Relaxed structures from a DFT study of interstitial Cu in CdS (F-43m)

They can include metastable forms and reference structures, such as a clean host or a free molecule. Learned potentials proposed many of the starting structures, and made any amorphous part.

A periodic cell (Cd27CuS27, charge -1), relaxed in HSE06:
55
Lattice="-8.8163 0 8.8163 0 8.8163 8.8163 -8.8163 8.8163 0" pbc="T T T"
Cd -5.872 2.945 2.942
Cd -8.805 5.888 2.932
S -4.407 4.41 4.41
S -7.337 7.347 4.407
S -10.29 10.285 4.407
Cd -8.831 8.806 5.843
Cd -8.808 2.937 5.873
Cd -2.941 2.946 5.875
Cd -11.669 5.931 5.948
Cd -5.876 5.886 5.878
Cd -5.989 11.646 5.998
S -7.339 4.401 7.346
S -4.401 7.346 7.342
S -13.224 10.281 7.338
S -10.285 13.223 7.338
S -10.257 7.368 7.389
S -7.414 10.214 7.416
Cd -8.814 0.011 8.816
Cd -8.82 5.84 8.814
Cd -14.692 5.884 8.815
Cd -2.929 5.886 8.81
Cd -11.792 8.819 8.817
Cd -5.837 8.812 8.826
Cd -14.685 11.754 8.816
Cd -8.829 11.798 8.829
Cd -2.942 11.756 8.815
S -7.397 7.381 10.246
S -10.286 4.397 10.295
S -13.228 7.342 10.294
S -10.257 10.243 10.257
S -16.159 10.284 10.287
S -4.401 10.281 10.296
S -13.215 13.224 10.278
S -7.335 13.221 10.289
S -10.278 16.165 10.283
Cd -5.957 5.955 11.656
Cd -11.674 11.704 11.682
Cd -11.754 5.885 11.757
Cd -14.684 8.834 11.763
Cd -8.82 8.825 11.793
Cd -17.622 11.757 11.764
Cd -11.755 17.624 11.762
S -10.287 7.34 13.232
S -13.23 10.315 13.235
S -7.332 10.279 13.227
S -16.138 13.213 13.238
S -10.265 13.221 13.217
S -13.221 16.123 13.222
Cu -13.292 13.215 13.254
Cd -11.759 8.833 14.686
Cd -17.622 14.697 14.694
Cd -14.684 17.62 14.688
S -10.283 10.286 16.163
S -13.237 13.21 16.157
S -16.163 16.165 16.169

A periodic cell (Cd27CuS27, net moment 1 μB), relaxed in HSE06:
55
Lattice="-8.8163 0 8.8163 0 8.8163 8.8163 -8.8163 8.8163 0" pbc="T T T"
Cd -5.871 2.946 2.942
Cd -8.804 5.889 2.933
Cd -2.94 5.882 2.942
S -4.406 4.407 4.41
S -7.333 7.348 4.404
S -10.288 10.285 4.403
Cd -8.832 8.804 5.837
Cd -8.806 2.934 5.877
Cd -2.941 2.946 5.873
Cd -5.873 5.884 5.875
Cd -11.653 5.947 5.955
Cd -6.007 11.625 6.021
S -7.335 4.399 7.344
S -4.397 7.345 7.34
S -13.225 10.28 7.335
S -10.283 13.225 7.335
S -10.253 7.375 7.396
S -7.427 10.204 7.427
Cd -8.814 0.007 8.816
Cd -8.822 5.832 8.811
Cd -14.688 5.883 8.809
Cd -2.928 5.886 8.812
Cd -11.796 8.821 8.82
Cd -5.831 8.811 8.826
Cd -14.685 11.753 8.816
Cd -8.834 11.801 8.835
S -7.411 7.392 10.235
S -10.287 4.394 10.297
S -13.229 7.34 10.295
S -10.26 10.244 10.259
S -16.156 10.284 10.284
S -4.398 10.282 10.295
S -13.222 13.227 10.306
S -7.332 13.223 10.288
S -10.278 16.16 10.284
Cd -5.971 5.979 11.633
Cd -11.668 11.706 11.681
Cd -14.683 8.841 11.761
Cd -8.825 8.828 11.798
Cd -17.616 11.756 11.759
Cd -11.751 17.621 11.758
S -10.287 7.336 13.234
S -13.231 10.345 13.24
S -7.329 10.277 13.228
S -16.099 13.212 13.233
S -10.286 13.222 13.225
S -13.222 16.096 13.219
Cu -13.328 13.216 13.27
Cd -11.754 8.836 14.688
Cd -17.614 14.697 14.692
Cd -14.685 17.616 14.689
S -13.231 13.207 16.121
S -10.28 10.285 16.163
S -16.159 16.161 16.167
Cd -11.754 11.755 17.627

A periodic cell (Cd27CuS27, charge +2, net moment 1 μB), relaxed in DD-RSH-CAM:
55
Lattice="-8.8163 0 8.8163 0 8.8163 8.8163 -8.8163 8.8163 0" pbc="T T T"
Cd -0.016 0.011 0.022
Cd -2.894 2.901 0.012
Cd -5.847 5.853 0.206
Cd -2.823 0.078 2.825
Cd -0.015 2.893 2.887
Cd -2.94 5.858 2.949
Cd -5.873 8.791 2.947
Cd -5.859 2.936 2.957
Cd -8.779 5.867 2.955
S -4.399 4.393 4.406
S -7.332 7.329 4.407
S -10.268 10.271 4.415
Cd -5.87 0.194 5.873
Cd -8.792 2.936 5.886
Cd -2.95 2.938 5.862
Cd -11.534 5.867 5.873
Cd -5.868 5.867 5.871
Cd -0.195 5.856 5.853
Cd -8.786 8.796 5.87
Cd -2.942 8.794 5.878
Cd -5.856 11.557 5.859
S -7.336 4.394 7.338
S -4.402 7.33 7.335
S -10.247 7.361 7.37
S -13.188 10.289 7.369
S -7.355 10.256 7.359
S -10.299 13.178 7.357
Cd -5.883 2.938 8.791
Cd -8.796 5.858 8.796
Cd -2.95 5.869 8.781
Cd -11.73 8.823 8.824
Cd -5.866 8.797 8.787
Cd -8.812 11.743 8.815
S -7.37 7.364 10.246
S -10.276 4.399 10.28
S -13.18 7.356 10.306
S -16.139 10.258 10.277
S -10.27 10.277 10.271
S -4.411 10.271 10.273
S -13.192 13.178 10.25
S -7.352 13.175 10.307
S -10.266 16.111 10.272
Cd -5.873 5.87 11.526
Cd -8.825 8.826 11.729
Cd -11.731 11.738 11.731
S -10.298 7.359 13.188
S -13.181 10.246 13.186
S -7.367 10.288 13.193
S -10.249 13.176 13.196
S -16.065 13.276 13.282
S -13.332 16.024 13.332
Cu -14.688 14.716 14.683
S -10.271 10.258 16.149
S -13.28 13.273 16.073
S -16.071 16.051 16.085

A periodic cell (Cd27CuS27, charge +1), relaxed in DD-RSH-CAM:
55
Lattice="-8.8163 0 8.8163 0 8.8163 8.8163 -8.8163 8.8163 0" pbc="T T T"
Cd -5.859 5.861 0.106
Cd -2.9 0.004 2.903
Cd -5.853 2.933 2.935
Cd -8.793 5.873 2.936
Cd -2.933 5.853 2.936
Cd -5.871 8.793 2.937
S -4.399 4.393 4.405
S -7.338 7.332 4.406
S -10.269 10.265 4.399
Cd -5.856 0.104 5.858
Cd -8.794 2.936 5.873
Cd -2.931 2.932 5.856
Cd -11.63 5.874 5.868
Cd -5.87 5.87 5.872
Cd -0.103 5.86 5.861
Cd -8.802 8.805 5.871
Cd -2.936 8.793 5.872
Cd -5.868 11.632 5.87
S -7.339 4.396 7.342
S -4.402 7.331 7.341
S -13.194 10.284 7.349
S -10.289 13.189 7.348
S -10.264 7.349 7.36
S -7.352 10.26 7.358
Cd -11.723 2.909 8.813
Cd -5.872 2.936 8.795
Cd -8.804 5.867 8.806
Cd -2.935 5.872 8.795
Cd -11.741 8.821 8.82
Cd -5.867 8.804 8.806
Cd -8.816 11.745 8.819
S -10.271 4.387 10.276
S -13.192 7.339 10.294
S -7.355 7.349 10.269
S -16.142 10.261 10.272
S -10.281 10.279 10.284
S -4.393 10.266 10.275
S -13.202 13.195 10.259
S -7.342 13.189 10.294
S -10.267 16.137 10.271
Cd -5.866 5.873 11.633
Cd -8.819 8.82 11.743
Cd -17.628 11.724 11.724
Cd -11.747 11.749 11.747
S -10.289 7.339 13.196
S -13.2 10.251 13.203
S -7.346 10.284 13.198
S -16.113 13.237 13.248
S -10.256 13.195 13.204
S -13.242 16.109 13.247
Cu -14.676 14.671 14.68
S -10.27 10.262 16.146
S -13.243 13.239 16.118
S -16.105 16.1 16.109
Cd -17.626 17.629 17.627

A periodic cell (Cd27CuS27, net moment 1 μB), relaxed in DD-RSH-CAM:
55
Lattice="-8.8163 0 8.8163 0 8.8163 8.8163 -8.8163 8.8163 0" pbc="T T T"
Cd -5.858 5.857 0.102
Cd -5.85 2.931 2.935
Cd -8.797 5.877 2.935
Cd -2.93 5.851 2.933
Cd -11.718 8.814 2.905
Cd -5.873 8.797 2.932
S -4.4 4.397 4.405
S -7.338 7.336 4.405
S -10.27 10.269 4.397
Cd -5.855 0.09 5.858
Cd -8.792 2.938 5.872
Cd -2.932 2.931 5.854
Cd -11.639 5.873 5.87
Cd -5.869 5.876 5.87
Cd -0.098 5.855 5.861
Cd -8.809 8.808 5.869
Cd -2.932 8.796 5.873
Cd -5.87 11.63 5.873
S -7.337 4.402 7.339
S -4.402 7.335 7.341
S -13.196 10.284 7.347
S -10.293 13.189 7.349
S -10.266 7.35 7.361
S -7.357 10.257 7.363
Cd -5.871 2.938 8.793
Cd -8.804 5.869 8.807
Cd -2.934 5.876 8.798
Cd -11.744 8.822 8.819
Cd -5.865 8.806 8.812
Cd -8.818 11.747 8.821
S -10.27 4.388 10.274
S -13.192 7.338 10.293
S -7.356 7.349 10.272
S -16.141 10.263 10.267
S -10.283 10.279 10.287
S -4.392 10.269 10.275
S -13.203 13.198 10.259
S -7.344 13.189 10.298
S -10.265 16.14 10.268
Cd -5.867 5.872 11.645
Cd -8.817 8.821 11.746
Cd -17.624 11.723 11.723
Cd -11.75 11.754 11.75
S -10.288 7.338 13.197
S -13.199 10.249 13.202
S -7.343 10.284 13.2
S -16.115 13.229 13.248
S -10.256 13.198 13.205
S -13.236 16.112 13.242
Cu -14.676 14.667 14.68
S -10.265 10.263 16.143
S -13.242 13.231 16.12
S -16.106 16.095 16.11
Cd -11.721 11.724 17.626
Cd -17.617 17.622 17.618

A periodic cell (Cd27CuS27, charge -1), relaxed in DD-RSH-CAM:
55
Lattice="-8.8163 0 8.8163 0 8.8163 8.8163 -8.8163 8.8163 0" pbc="T T T"
Cd -5.872 2.945 2.942
Cd -8.81 5.885 2.934
S -4.407 4.41 4.41
S -7.336 7.346 4.403
S -10.291 10.286 4.404
Cd -8.83 8.807 5.838
Cd -2.941 2.946 5.874
Cd -5.875 5.885 5.877
Cd -11.655 5.948 5.964
Cd -6.001 11.633 6.009
S -7.337 4.397 7.345
S -4.397 7.344 7.341
S -13.227 10.283 7.336
S -10.287 13.227 7.337
S -10.243 7.383 7.402
S -7.426 10.203 7.427
Cd -8.815 0.011 8.816
Cd -8.82 5.834 8.814
Cd -14.691 5.881 8.81
Cd -2.931 5.884 8.815
Cd -11.797 8.819 8.817
Cd -5.833 8.812 8.826
Cd -14.683 11.755 8.82
Cd -8.828 11.802 8.829
S -7.41 7.394 10.233
S -10.243 10.23 10.242
S -10.288 4.394 10.296
S -13.231 7.341 10.295
S -16.158 10.286 10.287
S -4.398 10.282 10.297
S -13.216 13.224 10.302
S -7.334 13.226 10.29
S -10.279 16.164 10.284
Cd -5.972 5.97 11.643
Cd -11.66 11.685 11.667
Cd -11.755 5.883 11.758
Cd -14.683 8.838 11.764
Cd -8.82 8.824 11.798
Cd -17.619 11.757 11.765
Cd -11.756 17.62 11.763
S -10.288 7.339 13.236
S -13.23 10.335 13.235
S -7.331 10.281 13.231
S -16.118 13.213 13.237
S -10.289 13.221 13.219
S -13.221 16.104 13.222
Cu -13.288 13.216 13.253
Cd -11.759 8.836 14.685
Cd -8.812 11.755 14.688
Cd -17.619 14.696 14.693
Cd -14.682 17.616 14.687
S -13.236 13.209 16.135
S -10.284 10.288 16.162
S -16.162 16.164 16.167
Cd -11.759 11.757 17.628

A periodic cell (Cd27CuS27, net moment 1 μB), relaxed in DD-RSH-CAM:
55
Lattice="-8.8163 0 8.8163 0 8.8163 8.8163 -8.8163 8.8163 0" pbc="T T T"
Cd -5.87 2.946 2.942
Cd -8.809 5.886 2.935
Cd -2.94 5.881 2.943
S -4.406 4.408 4.41
S -7.332 7.347 4.401
S -10.289 10.286 4.401
Cd -8.831 8.804 5.833
Cd -8.81 2.936 5.875
Cd -2.941 2.946 5.872
Cd -5.873 5.883 5.874
Cd -11.642 5.962 5.969
Cd -6.017 11.616 6.029
S -7.334 4.396 7.343
S -4.395 7.344 7.339
S -13.228 10.282 7.334
S -10.284 13.228 7.334
S -10.24 7.388 7.408
S -7.436 10.195 7.437
Cd -8.814 0.007 8.816
Cd -8.822 5.827 8.812
Cd -14.687 5.881 8.805
Cd -2.931 5.884 8.816
Cd -11.801 8.821 8.82
Cd -5.828 8.811 8.826
Cd -14.683 11.754 8.819
Cd -8.833 11.805 8.834
S -7.422 7.404 10.224
S -10.248 10.232 10.246
S -10.288 4.391 10.298
S -13.232 7.339 10.297
S -16.155 10.285 10.285
S -4.396 10.283 10.296
S -13.222 13.227 10.326
S -7.332 13.227 10.289
S -10.279 16.159 10.285
Cd -5.985 5.99 11.624
Cd -11.655 11.689 11.667
Cd -14.682 8.843 11.762
Cd -8.824 8.827 11.803
Cd -17.614 11.756 11.76
Cd -11.753 17.618 11.759
S -10.288 7.335 13.237
S -7.328 10.279 13.231
S -13.23 10.359 13.239
S -16.086 13.212 13.232
S -10.306 13.222 13.226
S -13.222 16.082 13.218
Cu -13.322 13.217 13.268
Cd -11.755 8.839 14.687
Cd -17.612 14.696 14.691
Cd -14.683 17.612 14.687
S -13.23 13.207 16.106
S -10.281 10.287 16.162
S -16.158 16.16 16.166
Cd -11.755 11.756 17.624

A periodic cell (Cd27CuS27, charge +2, net moment 1 μB), relaxed in HSE06:
55
Lattice="-8.8163 0 8.8163 0 8.8163 8.8163 -8.8163 8.8163 0" pbc="T T T"
Cd -0.01 0.022 0.014
Cd -5.846 5.859 0.162
Cd -2.822 0.094 2.822
Cd -2.936 5.859 2.943
Cd -5.868 8.793 2.943
Cd -5.86 2.94 2.951
Cd -8.778 5.86 2.955
S -4.398 4.393 4.404
S -7.331 7.329 4.403
S -10.263 10.27 4.417
Cd -5.871 0.188 5.873
Cd -8.799 2.937 5.884
Cd -2.945 2.942 5.864
Cd -11.576 5.855 5.884
Cd -5.869 5.867 5.872
Cd -0.15 5.862 5.851
Cd -8.784 8.792 5.873
Cd -2.938 8.796 5.873
Cd -5.854 11.572 5.858
S -7.337 4.39 7.34
S -4.398 7.33 7.335
S -10.282 13.189 7.348
S -10.259 7.348 7.359
S -13.19 10.286 7.367
S -7.349 10.26 7.353
Cd -11.722 2.919 8.817
Cd -5.882 2.938 8.798
Cd -8.799 5.858 8.798
Cd -2.95 5.862 8.78
Cd -11.733 8.812 8.822
Cd -5.869 8.794 8.786
Cd -8.808 11.742 8.811
S -10.274 4.394 10.278
S -13.187 7.347 10.299
S -7.359 7.352 10.257
S -16.144 10.258 10.28
S -10.273 10.278 10.275
S -4.413 10.271 10.268
S -13.198 13.187 10.259
S -7.344 13.187 10.291
S -10.264 16.113 10.27
Cd -5.881 5.86 11.566
Cd -8.818 2.913 11.715
Cd -8.821 8.815 11.734
Cd -11.739 11.741 11.74
S -10.29 7.348 13.195
S -13.185 10.243 13.191
S -7.364 10.286 13.194
S -10.259 13.187 13.204
S -16.073 13.259 13.287
S -13.346 16.029 13.345
Cu -14.691 14.704 14.683
S -13.287 13.257 16.086
S -16.058 16.066 16.073
S -10.275 10.259 16.153

A periodic cell (Cd27CuS27, charge +1), relaxed in HSE06:
55
Lattice="-8.8163 0 8.8163 0 8.8163 8.8163 -8.8163 8.8163 0" pbc="T T T"
Cd -5.859 5.861 0.106
Cd -2.9 0.004 2.903
Cd -5.853 2.933 2.935
Cd -8.793 5.873 2.936
Cd -2.933 5.853 2.936
Cd -5.871 8.793 2.937
S -4.399 4.393 4.405
S -7.338 7.332 4.406
S -10.269 10.265 4.399
Cd -5.856 0.104 5.858
Cd -8.794 2.936 5.873
Cd -2.931 2.932 5.856
Cd -11.63 5.874 5.868
Cd -5.87 5.87 5.872
Cd -0.103 5.86 5.861
Cd -8.802 8.805 5.871
Cd -2.936 8.793 5.872
Cd -5.868 11.632 5.87
S -7.339 4.396 7.342
S -4.402 7.331 7.341
S -13.194 10.284 7.349
S -10.289 13.189 7.348
S -10.264 7.349 7.36
S -7.352 10.26 7.358
Cd -11.723 2.909 8.813
Cd -5.872 2.936 8.795
Cd -8.804 5.867 8.806
Cd -2.935 5.872 8.795
Cd -11.741 8.821 8.82
Cd -5.867 8.804 8.806
Cd -8.816 11.745 8.819
S -10.271 4.387 10.276
S -13.192 7.339 10.294
S -7.355 7.349 10.269
S -16.142 10.261 10.272
S -10.281 10.279 10.284
S -4.393 10.266 10.275
S -13.202 13.195 10.259
S -7.342 13.189 10.294
S -10.267 16.137 10.271
Cd -5.866 5.873 11.633
Cd -8.819 8.82 11.743
Cd -17.628 11.724 11.724
Cd -11.747 11.749 11.747
S -10.289 7.339 13.196
S -13.2 10.251 13.203
S -7.346 10.284 13.198
S -16.113 13.237 13.248
S -10.256 13.195 13.204
S -13.242 16.109 13.247
Cu -14.676 14.671 14.68
S -10.27 10.262 16.146
S -13.243 13.239 16.118
S -16.105 16.1 16.109
Cd -17.626 17.629 17.627

A periodic cell (Cd27CuS27, charge +2, net moment 1 μB), relaxed in DD-RSH-CAM:
55
Lattice="-8.8163 0 8.8163 0 8.8163 8.8163 -8.8163 8.8163 0" pbc="T T T"
Cd -0.021 0.028 0.025
Cd -2.896 2.9 0.011
Cd -5.854 5.859 0.176
Cd -2.837 0.071 2.838
Cd -5.857 2.947 2.944
Cd -0.011 2.896 2.893
Cd -8.779 5.871 2.946
Cd -2.94 5.853 2.944
Cd -5.874 8.782 2.94
S -4.4 4.393 4.406
S -7.334 7.328 4.409
S -10.268 10.268 4.414
Cd -5.864 0.216 5.866
Cd -8.792 2.943 5.88
Cd -2.94 2.947 5.861
Cd -11.543 5.865 5.877
Cd -5.868 5.868 5.872
Cd -0.17 5.859 5.858
Cd -8.794 8.79 5.869
Cd -2.935 8.782 5.877
Cd -5.865 11.531 5.867
S -7.336 4.395 7.34
S -4.402 7.329 7.339
S -10.257 7.358 7.373
S -7.367 10.245 7.37
S -13.179 10.3 7.368
S -10.289 13.183 7.355
Cd -5.877 2.943 8.793
Cd -8.798 5.86 8.797
Cd -2.941 5.872 8.78
Cd -11.737 8.823 8.831
Cd -5.867 8.791 8.795
Cd -8.822 11.742 8.826
S -13.188 13.186 10.25
S -10.274 4.392 10.278
S -13.182 7.345 10.3
S -7.372 7.36 10.257
S -16.138 10.262 10.278
S -10.28 10.28 10.283
S -4.41 10.268 10.273
S -7.351 13.183 10.296
S -10.268 16.123 10.274
Cd -5.874 5.866 11.537
Cd -8.829 8.825 11.738
Cd -11.743 11.743 11.745
S -10.292 7.346 13.188
S -13.182 10.229 13.189
S -7.365 10.3 13.184
S -10.248 13.186 13.194
S -16.068 13.261 13.29
S -13.333 16.035 13.333
Cu -14.652 14.683 14.648
S -10.272 10.263 16.145
S -13.287 13.26 16.08
S -16.062 16.077 16.071

A periodic cell (Cd27CuS27, charge +1), relaxed in DD-RSH-CAM:
55
Lattice="-8.8163 0 8.8163 0 8.8163 8.8163 -8.8163 8.8163 0" pbc="T T T"
Cd -2.896 2.896 0.004
Cd -5.854 5.857 0.098
Cd -2.891 0.004 2.894
Cd -5.86 2.939 2.939
Cd -8.799 5.876 2.938
Cd -2.938 5.86 2.94
Cd -5.876 8.8 2.94
Cd -8.817 11.712 2.898
S -4.404 4.398 4.409
S -7.341 7.335 4.408
S -10.275 10.27 4.402
Cd -5.852 0.1 5.854
Cd -8.802 2.938 5.877
Cd -2.935 2.938 5.864
Cd -11.617 5.885 5.879
Cd -5.876 5.875 5.877
Cd -0.096 5.857 5.856
Cd -8.804 8.809 5.867
Cd -2.939 8.8 5.877
Cd -5.878 11.623 5.882
S -7.342 4.398 7.344
S -4.405 7.334 7.345
S -10.26 7.36 7.37
S -13.202 10.286 7.353
S -7.361 10.259 7.367
S -10.288 13.198 7.351
Cd -5.876 2.938 8.802
Cd -8.807 5.863 8.81
Cd -2.936 5.876 8.801
Cd -11.748 8.824 8.825
Cd -5.864 8.808 8.809
Cd -8.821 11.75 8.825
S -10.276 4.39 10.281
S -13.201 7.343 10.295
S -7.365 7.359 10.266
S -16.143 10.251 10.261
S -10.286 10.283 10.291
S -4.397 10.271 10.281
S -13.206 13.2 10.264
S -7.345 13.198 10.293
S -10.256 16.137 10.26
Cd -5.877 5.882 11.62
Cd -8.823 8.823 11.751
Cd -11.752 11.753 11.753
S -10.292 7.343 13.205
S -13.206 10.256 13.209
S -7.349 10.287 13.206
S -16.126 13.222 13.231
S -10.262 13.201 13.209
S -13.227 16.122 13.231
Cu -14.61 14.607 14.614
S -10.259 10.251 16.146
S -13.225 13.223 16.131
S -16.091 16.087 16.095
Cd -17.603 17.605 17.603
